Relaxed structures: Ba7Sr4Ca

Films of Ba7Sr4Ca with (10-10) faces were cut to different thicknesses. Each has the bulk's composition, and bare surfaces. Indices refer to the conventional cell of the ordered crystal (P-3m1). The in-plane lattice was held at the bulk's, and all atoms relaxed.

The (10-10) surface of Ba7Sr4Ca (P-3m1), 5.8 Å film, relaxed in r2SCAN:
12
Lattice="6.9648 0 0 0 17.0355 0 0 0 16.8993" pbc="T T F"
Ba 0 14.523 6.05
Ba 0 10.071 6.362
Sr 0 5.927 6.74
Sr 0 1.791 6.902
Ba 3.482 12.69 8.198
Ba 3.482 0 8.45
Ca 3.482 8.518 8.45
Ba 3.482 4.346 8.702
Sr 0 15.245 9.998
Sr 0 11.109 10.16
Ba 0 6.964 10.537
Ba 0 2.513 10.849

The (10-10) surface of Ba7Sr4Ca (P-3m1), 5.8 Å film, relaxed in PBEsol:
12
Lattice="6.7471 0 0 0 16.5282 0 0 0 16.8993" pbc="T T F"
Ba 0 14.118 6.237
Sr 0 5.805 6.452
Ba 0 9.877 6.647
Sr 0 1.796 6.785
Ba 3.374 0 8.45
Ca 3.374 8.264 8.45
Ba 3.374 12.319 8.418
Ba 3.374 4.21 8.481
Sr 0 14.732 10.114
Ba 0 6.651 10.252
Sr 0 10.724 10.447
Ba 0 2.41 10.662

The (10-10) surface of Ba7Sr4Ca (P-3m1), 11.7 Å film, relaxed in r2SCAN:
24
Lattice="6.9648 0 0 0 17.0355 0 0 0 22.7483" pbc="T T F"
Ba 0 14.423 6.416
Sr 0 1.699 6.498
Ba 0 10.003 6.523
Sr 0 5.855 6.672
Ba 3.482 4.087 8.311
Ba 3.482 16.829 8.297
Ca 3.482 8.185 8.376
Ba 3.482 12.435 8.383
Ba 0 2.893 10.388
Ba 0 7.257 10.501
Sr 0 11.471 10.485
Sr 0 15.665 10.455
Ba 3.482 9.779 12.247
Sr 3.482 1.371 12.293
Sr 3.482 5.564 12.264
Ba 3.482 14.143 12.361
Ba 0 4.6 14.366
Ca 0 8.851 14.372
Ba 0 12.949 14.437
Ba 0 0.207 14.451
Sr 3.482 11.18 16.076
Ba 3.482 7.032 16.225
Ba 3.482 2.613 16.332
Sr 3.482 15.336 16.251

The (10-10) surface of Ba7Sr4Ca (P-3m1), 11.7 Å film, relaxed in PBEsol:
24
Lattice="6.7471 0 0 0 16.5282 0 0 0 22.7483" pbc="T T F"
Ba 0 14.038 6.537
Sr 0 1.679 6.597
Sr 0 5.735 6.749
Ba 0 9.771 6.65
Ba 3.374 3.994 8.391
Ba 3.374 16.344 8.389
Ca 3.374 8.003 8.478
Ba 3.374 12.109 8.478
Ba 0 2.782 10.408
Ba 0 6.995 10.514
Sr 0 11.09 10.504
Sr 0 15.171 10.474
Sr 3.374 5.439 12.244
Ba 3.374 9.533 12.234
Sr 3.374 1.357 12.275
Ba 3.374 13.747 12.34
Ba 0 4.419 14.271
Ca 0 8.525 14.271
Ba 0 0.184 14.36
Ba 0 12.534 14.358
Sr 3.374 10.793 15.999
Ba 3.374 6.757 16.098
Ba 3.374 2.491 16.211
Sr 3.374 14.849 16.151

The (10-10) surface of Ba7Sr4Ca (P-3m1), 17.5 Å film, relaxed in r2SCAN:
36
Lattice="6.9648 0 0 0 17.0355 0 0 0 28.5973" pbc="T T F"
Ba 0 14.393 6.248
Sr 0 1.685 6.373
Ba 0 9.993 6.436
Sr 0 5.852 6.582
Ba 3.482 4.092 8.231
Ba 3.482 16.818 8.183
Ba 3.482 12.438 8.32
Ca 3.482 8.226 8.395
Ba 0 2.909 10.263
Sr 0 11.472 10.331
Sr 0 15.644 10.266
Ba 0 7.266 10.371
Sr 3.482 1.462 12.212
Sr 3.482 5.652 12.243
Ba 3.482 9.879 12.308
Ba 3.482 14.224 12.301
Ba 0 0 14.299
Ba 0 4.337 14.286
Ca 0 8.518 14.299
Ba 0 12.698 14.311
Ba 3.482 2.812 16.296
Ba 3.482 7.156 16.289
Sr 3.482 11.384 16.355
Sr 3.482 15.573 16.385
Ba 0 9.769 18.227
Sr 0 1.392 18.331
Sr 0 5.563 18.266
Ba 0 14.127 18.334
Ca 3.482 8.809 20.203
Ba 3.482 4.597 20.278
Ba 3.482 0.218 20.415
Ba 3.482 12.944 20.366
Sr 0 11.183 22.016
Ba 0 7.043 22.161
Sr 0 15.351 22.224
Ba 0 2.643 22.349

The (10-10) surface of Ba7Sr4Ca (P-3m1), 17.5 Å film, relaxed in PBEsol:
36
Lattice="6.7471 0 0 0 16.5282 0 0 0 28.5973" pbc="T T F"
Ba 0 14.066 6.462
Sr 0 1.716 6.558
Ba 0 9.799 6.637
Sr 0 5.771 6.741
Ba 3.374 4.031 8.395
Ba 3.374 16.372 8.356
Ca 3.374 8.068 8.539
Ba 3.374 12.148 8.461
Ba 0 2.824 10.373
Sr 0 15.2 10.388
Ba 0 7.026 10.492
Sr 0 11.117 10.456
Sr 3.374 1.437 12.273
Sr 3.374 5.516 12.306
Ba 3.374 13.831 12.347
Ba 3.374 9.606 12.355
Ba 0 0 14.299
Ba 0 4.209 14.268
Ca 0 8.264 14.299
Ba 0 12.319 14.33
Ba 3.374 6.922 16.243
Ba 3.374 2.698 16.251
Sr 3.374 11.012 16.291
Sr 3.374 15.091 16.324
Sr 0 5.412 18.142
Ba 0 9.502 18.106
Sr 0 1.328 18.209
Ba 0 13.704 18.225
Ba 3.374 4.38 20.136
Ca 3.374 8.461 20.058
Ba 3.374 0.156 20.241
Ba 3.374 12.497 20.203
Sr 0 10.757 21.856
Ba 0 6.729 21.96
Sr 0 14.813 22.04
Ba 0 2.463 22.135
